Crystal record: Sr2AgGe2 (C2/m)

The starting structure is a calculated one from the Alexandria database (agm003390280).

r2SCAN: meta-GGA DFT (our DFT code), gave the structure
HSE06: hybrid DFT (our DFT code), at the r2SCAN geometry
PBEsol: plane-wave DFT (our DFT code), relaxed for itself
MACE-MPA-0: machine-learned potential, relaxed for itself

Computing times, on virtual CPUs of a shared AMD EPYC server
Method | k-points | One run
r2SCAN (our DFT code) | 7×7×3 | 1.7 min on 1 CPU
r2SCAN (VASP) | 7×7×3 | not given
PBEsol (our DFT code) | 7×7×3 | 60 s on 1 CPU
r2SCAN+D3(BJ) (our DFT code) | 7×7×3 | 50 s on 1 CPU
HSE06 (our DFT code) | 7×7×3 | 51 s on 8 CPUs
HISS (our DFT code) | 7×7×3 | 54 s on 8 CPUs
MACE-MPA-0 | n/a | under 1 s on 1 CPU
One run is the wall time to compute the 10-atom cell from scratch, at fixed geometry with those k-points, plus any analysis of its bands, orbitals and charges, which differs between methods.

HSE06 tends to make a metal's bands too wide and its moments too large, so a GGA is often nearer to measurement. The density of states is a broadened average over interpolated bands, and can be 20% or more from the value at the Fermi level itself.

Property | r2SCAN | HSE06 | PBEsol | MACE-MPA-0
Formation energy (eV/atom) | −0.588 | n/a | −0.549 | −0.524
Volume per atom (Å³) | 26.77 | n/a | 25.24 | 27.26
Bulk modulus (GPa) | n/a | n/a | 42 | 29
Density of states at E_F (states/eV per atom) | 0.41 | 0.34 | 0.40 | n/a
Shear modulus (GPa) | n/a | n/a | 29 | 20
Debye temperature from elasticity (K) | n/a | n/a | 256 | 217
Highest phonon at Γ (cm⁻¹) | n/a | n/a | 204 | 209

It has no band gap in r2SCAN. It has none in HSE06 or HISS either.

At 0 K, PBEsol finds no imaginary vibration at the zone centre.

data_Sr2AgGe2
_symmetry_space_group_name_H-M 'C2/m'
_symmetry_Int_Tables_number 12
_cell_length_a 11.501
_cell_length_b 4.615
_cell_length_c 11.458
_cell_angle_alpha 90
_cell_angle_beta 118.32
_cell_angle_gamma 90
loop_
_atom_site_label
_atom_site_fract_x
_atom_site_fract_y
_atom_site_fract_z
Ge1 0.0494 0 0.9262
Ge2 0.386 0 0.3934
Sr1 0.0938 0 0.3978
Sr2 0.7071 0 0.1556
Ag1 0.424 0 0.1768